Relaxed structures: Na2CaPbCl6

In Na2CaPbCl6, a fraction x of the Na atoms was replaced by Ag. Every composition used one cell of 10 atoms with 2 of these sites, and the atoms and the lattice relaxed.

Na2CaPbCl6 (R3), relaxed in vdW-DF3-opt1 (Quantum ESPRESSO):
{"group": "R3", "cell": {"a": 7.017, "c": 18.727}, "sites": [["Ca", "3a", 0, 0, 0.6971], ["Cl", "9b", 0.0179, 0.3038, 0.6009], ["Cl", "9b", 0.0246, 0.6721, 0.7649], ["Na", "3a", 0, 0, 0.0017], ["Na", "3a", 0, 0, 0.4968], ["Pb", "3a", 0, 0, 0.2018]]}

Na2CaPbCl6 (R3), relaxed in LDA (SIESTA):
{"group": "R3", "cell": {"a": 6.985, "c": 18.049}, "sites": [["Ca", "3a", 0, 0, 0.7006], ["Cl", "9b", 0.0245, 0.3011, 0.5999], ["Cl", "9b", 0.0286, 0.6688, 0.7647], ["Na", "3a", 0, 0, 0.4945], ["Na", "3a", 0, 0, 0.9996], ["Pb", "3a", 0, 0, 0.2062]]}

NaAgCaPbCl6 (R3), relaxed in PBEsol (our DFT code):
{"group": "R3", "cell": {"a": 6.974, "c": 18.825}, "sites": [["Ag", "3a", 0, 0, 0.0001], ["Ca", "3a", 0, 0, 0.3032], ["Cl", "9b", 0.0054, 0.694, 0.9017], ["Cl", "9b", 0.0451, 0.3571, 0.0647], ["Na", "3a", 0, 0, 0.5025], ["Pb", "3a", 0, 0, 0.8002]]}

NaAgCaPbCl6 (R3), relaxed in vdW-DF3-opt1 (Quantum ESPRESSO):
{"group": "R3", "cell": {"a": 6.975, "c": 18.719}, "sites": [["Ag", "3a", 0, 0, 0.9996], ["Ca", "3a", 0, 0, 0.3026], ["Cl", "9b", 0.0022, 0.6881, 0.9018], ["Cl", "9b", 0.0469, 0.358, 0.0654], ["Na", "3a", 0, 0, 0.5022], ["Pb", "3a", 0, 0, 0.7995]]}

NaAgCaPbCl6 (R3), relaxed in r2SCAN+rVV10 (our DFT code):
{"group": "R3", "cell": {"a": 7.0, "c": 18.775}, "sites": [["Ag", "3a", 0, 0, 0.9991], ["Ca", "3a", 0, 0, 0.3028], ["Cl", "9b", 0.0013, 0.6872, 0.9015], ["Cl", "9b", 0.0464, 0.3582, 0.0658], ["Na", "3a", 0, 0, 0.5016], ["Pb", "3a", 0, 0, 0.7998]]}

NaAgCaPbCl6 (R3), relaxed in LDA (SIESTA):
{"group": "R3", "cell": {"a": 6.938, "c": 18.047}, "sites": [["Ag", "3a", 0, 0, 0.0009], ["Ca", "3a", 0, 0, 0.2991], ["Cl", "9b", 0.0278, 0.6677, 0.5687], ["Cl", "9b", 0.0577, 0.3597, 0.0667], ["Na", "3a", 0, 0, 0.505], ["Pb", "3a", 0, 0, 0.7939]]}

Ag2CaPbCl6 (R3), relaxed in PBEsol (our DFT code):
{"group": "R3", "cell": {"a": 6.911, "c": 18.714}, "sites": [["Ag", "3a", 0, 0, 0.5014], ["Ag", "3a", 0, 0, 0.9968], ["Ca", "3a", 0, 0, 0.3041], ["Cl", "9b", 0.0208, 0.6733, 0.5683], ["Cl", "9b", 0.0468, 0.3537, 0.0658], ["Pb", "3a", 0, 0, 0.8006]]}

Ag2CaPbCl6 (R3), relaxed in vdW-DF3-opt1 (Quantum ESPRESSO):
{"group": "R3", "cell": {"a": 6.944, "c": 18.61}, "sites": [["Ag", "3a", 0, 0, 0.0032], ["Ag", "3a", 0, 0, 0.4962], ["Ca", "3a", 0, 0, 0.6959], ["Cl", "9b", 0.0024, 0.6841, 0.0987], ["Cl", "9b", 0.0208, 0.3805, 0.2674], ["Pb", "3a", 0, 0, 0.2011]]}

Ag2CaPbCl6 (R3), relaxed in r2SCAN+rVV10 (our DFT code):
{"group": "R3", "cell": {"a": 6.963, "c": 18.777}, "sites": [["Ag", "3a", 0, 0, 0.0037], ["Ag", "3a", 0, 0, 0.4972], ["Ca", "3a", 0, 0, 0.6955], ["Cl", "9b", 0.0014, 0.6836, 0.0987], ["Cl", "9b", 0.0206, 0.3784, 0.2674], ["Pb", "3a", 0, 0, 0.2002]]}
